Crystal record: BaAg2TiS4 (I222)

The starting structure is that of BaAg2SnSe4 (I222), with Sn replaced by Ti and Se replaced by S.

Method
Our DFT code relaxed the cell in r2SCAN, with our DFT code's soft PAW datasets, plane waves to 500 eV, Gaussian smearing of 0.02 eV. That geometry also served for the hybrid HSE06 (our DFT code). A copy was also relaxed with LDA (our DFT code).

Computing times, on virtual CPUs of a shared Intel Xeon (Granite Rapids) server
Method | k-points | One run
r2SCAN (our DFT code) | 5×5×5 | 40 s on 1 CPU
r2SCAN (VASP) | 5×5×5 | not given
LDA (our DFT code) | 5×5×5 | 45 s on 1 CPU
r2SCAN+SOC (our DFT code) | 5×5×5 | 7.5 min on 1 CPU
HSE06 (our DFT code) | 3×3×3 | 3.6 min on 1 CPU
One run is the wall time to compute the 8-atom cell from scratch, at fixed geometry with those k-points, plus any analysis of its bands, orbitals and charges, which differs between methods.

The formation energy's elemental references include the S8 molecule.

Properties
Property | Method and value
Band gap (eV) | r2SCAN gives 0.59, HSE06 gives 1.26, LDA gives 0.06
Formation energy (eV/atom) | r2SCAN gives −1.286, LDA gives −1.163
Volume per atom (Å³) | r2SCAN gives 24.17, LDA gives 22.02
Bulk modulus (GPa) | LDA gives 52
Harmonic-mean electron mass (m_e) | r2SCAN gives 0.717
Harmonic-mean hole mass (m_e) | r2SCAN gives 0.35

In r2SCAN the gap is direct; the valence edge is mainly S p and Ag d; the conduction edge is mainly Ti d. Local-orbital rev-vdW-DF2 in the program CP2K disagrees on the harmonic-mean electron mass, giving 0.499 m_e.

Stability
At 0 K, LDA finds no imaginary vibration at the zone centre.

Structure
The crystal is orthorhombic (I222). Its primitive cell in extended XYZ format, in Å:
8
Lattice="-3.2766 3.6014 4.0958 3.2766 -3.6014 4.0958 3.2766 3.6014 -4.0958" pbc="T T T"
S 1.24 1.368 2.76
S 4.516 2.233 1.336
S 2.037 2.233 -1.336
S -1.24 1.368 5.431
Ti 0 0 4.096
Ag 3.277 0 2.616
Ag 0 3.601 1.48
Ba 0 0 0

Ba has 8 S at 3.30 to 3.32 Å; Ti has 4 S at 2.28 Å.